Relaxed structures: MgZnSe2

Biaxial strain was applied to MgZnSe2 in the (0001) plane. Positive strain is tensile. The atoms and the rest of the lattice relaxed, so that the only stress is the imposed one.

MgZnSe2 (P3m1), relaxed in PBEsol (VASP):
{"group": "P3m1", "cell": {"a": 4.086, "c": 6.712}, "sites": [["Mg", "1b", "1/3", "2/3", 0.5056], ["Se", "1b", "1/3", "2/3", 0.8904], ["Se", "1c", "2/3", "1/3", 0.37], ["Zn", "1c", "2/3", "1/3", 0.0059]]}

MgZnSe2 (P3m1), relaxed in PBEsol+D3 (SIESTA):
{"group": "P3m1", "cell": {"a": 4.088, "c": 6.66}, "sites": [["Mg", "1b", "1/3", "2/3", 0.5049], ["Se", "1b", "1/3", "2/3", 0.8902], ["Se", "1c", "2/3", "1/3", 0.3722], ["Zn", "1c", "2/3", "1/3", 0.0046]]}

MgZnSe2 (P3m1), -1% biaxial strain in the (0001) plane, relaxed in PBEsol (VASP):
{"group": "P3m1", "cell": {"a": 4.045, "c": 6.764}, "sites": [["Mg", "1b", "1/3", "2/3", 0.5076], ["Se", "1b", "1/3", "2/3", 0.8891], ["Se", "1c", "2/3", "1/3", 0.368], ["Zn", "1c", "2/3", "1/3", 0.0074]]}

MgZnSe2 (P3m1), -1% biaxial strain in the (0001) plane, relaxed in PBEsol+D3 (SIESTA):
{"group": "P3m1", "cell": {"a": 4.047, "c": 6.721}, "sites": [["Mg", "1b", "1/3", "2/3", 0.5072], ["Se", "1b", "1/3", "2/3", 0.8885], ["Se", "1c", "2/3", "1/3", 0.3699], ["Zn", "1c", "2/3", "1/3", 0.0064]]}

MgZnSe2 (P3m1), +1% biaxial strain in the (0001) plane, relaxed in PBEsol (VASP):
{"group": "P3m1", "cell": {"a": 4.126, "c": 6.659}, "sites": [["Mg", "1b", "1/3", "2/3", 0.5036], ["Se", "1b", "1/3", "2/3", 0.8918], ["Se", "1c", "2/3", "1/3", 0.3721], ["Zn", "1c", "2/3", "1/3", 0.0046]]}

MgZnSe2 (P3m1), +1% biaxial strain in the (0001) plane, relaxed in PBEsol+D3 (SIESTA):
{"group": "P3m1", "cell": {"a": 4.129, "c": 6.597}, "sites": [["Mg", "1b", "1/3", "2/3", 0.5024], ["Se", "1b", "1/3", "2/3", 0.892], ["Se", "1c", "2/3", "1/3", 0.3747], ["Zn", "1c", "2/3", "1/3", 0.0029]]}

MgZnSe2 (P3m1), +2% biaxial strain in the (0001) plane, relaxed in PBEsol (VASP):
{"group": "P3m1", "cell": {"a": 4.167, "c": 6.607}, "sites": [["Mg", "1b", "1/3", "2/3", 0.5015], ["Se", "1b", "1/3", "2/3", 0.8931], ["Se", "1c", "2/3", "1/3", 0.3741], ["Zn", "1c", "2/3", "1/3", 0.0033]]}

MgZnSe2 (P3m1), +2% biaxial strain in the (0001) plane, relaxed in PBEsol+D3 (SIESTA):
{"group": "P3m1", "cell": {"a": 4.17, "c": 6.532}, "sites": [["Mg", "1b", "1/3", "2/3", 0.5], ["Se", "1b", "1/3", "2/3", 0.8939], ["Se", "1c", "2/3", "1/3", 0.3771], ["Zn", "1c", "2/3", "1/3", 0.001]]}

MgZnSe2 (P3m1), +2% biaxial strain in the (0001) plane, other dimensions held, relaxed in PBEsol (VASP):
{"group": "P3m1", "cell": {"a": 4.167, "c": 6.712}, "sites": [["Mg", "1b", "1/3", "2/3", 0.503], ["Se", "1b", "1/3", "2/3", 0.8919], ["Se", "1c", "2/3", "1/3", 0.3722], ["Zn", "1c", "2/3", "1/3", 0.005]]}

MgZnSe2 (P3m1), +2% biaxial strain in the (0001) plane, other dimensions held, relaxed in PBEsol+D3 (SIESTA):
{"group": "P3m1", "cell": {"a": 4.17, "c": 6.66}, "sites": [["Mg", "1b", "1/3", "2/3", 0.5023], ["Se", "1b", "1/3", "2/3", 0.8923], ["Se", "1c", "2/3", "1/3", 0.3744], ["Zn", "1c", "2/3", "1/3", 0.0031]]}
